Relaxed structures: ZrH

Films of ZrH with (101) faces were cut to different thicknesses. Each has the bulk's composition, and bare surfaces. The in-plane lattice was held at the bulk's, and all atoms relaxed.

The (101) surface of ZrH (P42/mmc), 5.4 Å film, relaxed in r2SCAN (VASP):
8
Lattice="5.931 0 0 0 3.2526 0 0 0 17.0346" pbc="T T F"
H 4.1 1.626 6.335
Zr 2.168 1.626 7.155
Zr 5.021 0 7.291
H 0.235 1.626 7.865
H 2.231 1.626 9.169
Zr 3.376 0 9.744
Zr 0.297 1.626 9.88
H 4.296 1.626 10.7

The (101) surface of ZrH (P42/mmc), 5.4 Å film, relaxed in PBEsol (VASP):
8
Lattice="5.915 0 0 0 3.1969 0 0 0 17.0346" pbc="T T F"
H 4.055 1.598 6.335
Zr 2.138 1.598 7.155
Zr 4.977 0 7.307
H 0.232 1.598 7.887
H 2.227 1.598 9.147
Zr 3.397 0 9.727
Zr 0.321 1.598 9.879
H 4.32 1.598 10.7

The (101) surface of ZrH (P42/mmc), 5.4 Å film, relaxed in LDA (CP2K):
8
Lattice="5.8917 0 0 0 3.156 0 0 0 17.0346" pbc="T T F"
H 4.013 1.578 6.379
Zr 2.11 1.578 7.168
Zr 4.937 0 7.322
H 0.224 1.578 7.894
H 2.226 1.578 9.141
Zr 3.404 0 9.712
Zr 0.339 1.578 9.867
H 4.328 1.578 10.656

The (101) surface of ZrH (P42/mmc), 8.1 Å film, relaxed in r2SCAN (VASP):
12
Lattice="5.931 0 0 0 3.2526 0 0 0 19.7244" pbc="T T F"
H 4.126 1.626 6.332
Zr 2.216 1.626 7.16
Zr 5.033 0 7.267
H 0.243 1.626 7.797
H 2.287 1.626 9.146
Zr 3.332 0 9.862
Zr 0.367 1.626 9.862
H 4.377 1.626 10.578
H 0.49 1.626 11.928
Zr 1.631 0 12.457
Zr 4.449 1.626 12.564
H 2.539 1.626 13.392

The (101) surface of ZrH (P42/mmc), 8.1 Å film, relaxed in PBEsol (VASP):
12
Lattice="5.915 0 0 0 3.1969 0 0 0 19.7244" pbc="T T F"
H 4.038 1.598 6.349
Zr 2.142 1.598 7.17
Zr 4.947 0 7.3
H 0.194 1.598 7.825
H 2.264 1.598 9.138
Zr 3.323 0 9.862
Zr 0.366 1.598 9.862
H 4.383 1.598 10.586
H 0.537 1.598 11.899
Zr 1.699 0 12.424
Zr 4.505 1.598 12.554
H 2.609 1.598 13.375

The (101) surface of ZrH (P42/mmc), 8.1 Å film, relaxed in LDA (CP2K):
12
Lattice="5.8917 0 0 0 3.156 0 0 0 19.7244" pbc="T T F"
H 3.986 1.578 6.412
Zr 2.099 1.578 7.188
Zr 4.893 0 7.338
H 0.172 1.578 7.845
H 2.243 1.578 9.137
Zr 3.31 0 9.862
Zr 0.364 1.578 9.862
H 4.377 1.578 10.587
H 0.557 1.578 11.879
Zr 1.727 0 12.386
Zr 4.522 1.578 12.536
H 2.634 1.578 13.313

The (101) surface of ZrH (P42/mmc), 10.8 Å film, relaxed in r2SCAN (VASP):
16
Lattice="5.931 0 0 0 3.2526 0 0 0 22.4141" pbc="T T F"
H 4.146 1.626 6.313
Zr 2.245 1.626 7.15
Zr 5.055 0 7.245
H 0.265 1.626 7.774
H 2.307 1.626 9.145
Zr 0.386 1.626 9.843
Zr 3.351 0 9.863
H 4.389 1.626 10.543
H 0.543 1.626 11.871
Zr 1.581 0 12.551
Zr 4.546 1.626 12.571
H 2.625 1.626 13.269
H 4.667 1.626 14.64
Zr 5.808 0 15.169
Zr 2.687 1.626 15.264
H 0.786 1.626 16.101

The (101) surface of ZrH (P42/mmc), 10.8 Å film, relaxed in PBEsol (VASP):
16
Lattice="5.915 0 0 0 3.1969 0 0 0 22.4141" pbc="T T F"
H 4.028 1.598 6.347
Zr 2.136 1.598 7.173
Zr 4.938 0 7.295
H 0.183 1.598 7.818
H 2.253 1.598 9.148
Zr 3.307 0 9.863
Zr 0.357 1.598 9.857
H 4.36 1.598 10.549
H 0.559 1.598 11.865
Zr 1.611 0 12.551
Zr 4.562 1.598 12.557
H 2.666 1.598 13.266
H 4.735 1.598 14.596
Zr 5.896 0 15.119
Zr 2.782 1.598 15.242
H 0.891 1.598 16.067

The (101) surface of ZrH (P42/mmc), 10.8 Å film, relaxed in LDA (CP2K):
16
Lattice="5.8917 0 0 0 3.156 0 0 0 22.4141" pbc="T T F"
H 3.965 1.578 6.422
Zr 2.082 1.578 7.204
Zr 4.875 0 7.345
H 0.148 1.578 7.851
H 2.222 1.578 9.161
Zr 3.28 0 9.876
Zr 0.344 1.578 9.869
H 4.338 1.578 10.557
H 0.561 1.578 11.858
Zr 1.619 0 12.539
Zr 4.556 1.578 12.545
H 2.678 1.578 13.253
H 4.751 1.578 14.564
Zr 0.025 0 15.069
Zr 2.818 1.578 15.21
H 0.935 1.578 15.992
